Relaxed structures: KNbO3

In KNbO3, every K atom was replaced by Li, Na, Rb or Cs. Each began in the structure of KNbO3, and the atoms and the lattice relaxed within its symmetry.

KNbO3 (P4mm), relaxed in vdW-DF-cx (SIESTA):
{"group": "P4mm", "cell": {"a": 3.987, "c": 4.057}, "sites": [["K", "1a", 0, 0, 0.0041], ["Nb", "1b", 0.5, 0.5, 0.4891], ["O", "1b", 0.5, 0.5, 0.0245], ["O", "2c", 0, 0.5, 0.5236]]}

LiNbO3 (P4mm), relaxed in r2SCAN (our DFT code):
{"group": "P4mm", "cell": {"a": 3.896, "c": 4.136}, "sites": [["Li", "1a", 0, 0, 0.7787], ["Nb", "1b", 0.5, 0.5, 0.5084], ["O", "1b", 0.5, 0.5, 0.0786], ["O", "2c", 0, 0.5, 0.5996]]}

LiNbO3 (P4mm), relaxed in vdW-DF-cx (SIESTA):
{"group": "P4mm", "cell": {"a": 3.905, "c": 4.096}, "sites": [["Li", "1a", 0, 0, 0.8204], ["Nb", "1b", 0.5, 0.5, 0.5032], ["O", "1b", 0.5, 0.5, 0.0616], ["O", "2c", 0, 0.5, 0.5898]]}

NaNbO3 (P4mm), unstable to distortion according to a learned potential, relaxed in r2SCAN (our DFT code):
{"group": "P4mm", "cell": {"a": 3.916, "c": 4.067}, "sites": [["Na", "1a", 0, 0, 0.9423], ["Nb", "1b", 0.5, 0.5, 0.4877], ["O", "1b", 0.5, 0.5, 0.037], ["O", "2c", 0, 0.5, 0.549]]}

NaNbO3 (P4mm), unstable to distortion according to a learned potential, relaxed in vdW-DF-cx (SIESTA):
{"group": "P4mm", "cell": {"a": 3.944, "c": 4.013}, "sites": [["Na", "1a", 0, 0, 0.9818], ["Nb", "1b", 0.5, 0.5, 0.4913], ["O", "1b", 0.5, 0.5, 0.0243], ["O", "2c", 0, 0.5, 0.5337]]}

CsNbO3 (P4mm), relaxed in r2SCAN (our DFT code):
{"group": "P4mm", "cell": {"a": 3.833, "c": 6.148}, "sites": [["Cs", "1a", 0, 0, 0.9266], ["Nb", "1b", 0.5, 0.5, 0.4399], ["O", "1b", 0.5, 0.5, 0.1507], ["O", "2c", 0, 0.5, 0.5239]]}

CsNbO3 (P4mm), relaxed in vdW-DF-cx (SIESTA):
{"group": "P4mm", "cell": {"a": 3.853, "c": 5.922}, "sites": [["Cs", "1a", 0, 0, 0.9328], ["Nb", "1b", 0.5, 0.5, 0.4413], ["O", "1b", 0.5, 0.5, 0.1384], ["O", "2c", 0, 0.5, 0.5262]]}

RbNbO3 (P4mm), held on the lattice of KNbO3, relaxed in r2SCAN (our DFT code):
{"group": "P4mm", "cell": {"a": 3.975, "c": 4.108}, "sites": [["Nb", "1b", 0.5, 0.5, 0.4818], ["O", "1b", 0.5, 0.5, 0.0328], ["O", "2c", 0, 0.5, 0.5231], ["Rb", "1a", 0, 0, 0.004]]}

RbNbO3 (P4mm), held on the lattice of KNbO3, relaxed in vdW-DF-cx (SIESTA):
{"group": "P4mm", "cell": {"a": 3.987, "c": 4.056}, "sites": [["Nb", "1b", 0.5, 0.5, 0.4897], ["O", "1b", 0.5, 0.5, 0.0246], ["O", "2c", 0, 0.5, 0.5217], ["Rb", "1a", 0, 0, 0.0073]]}
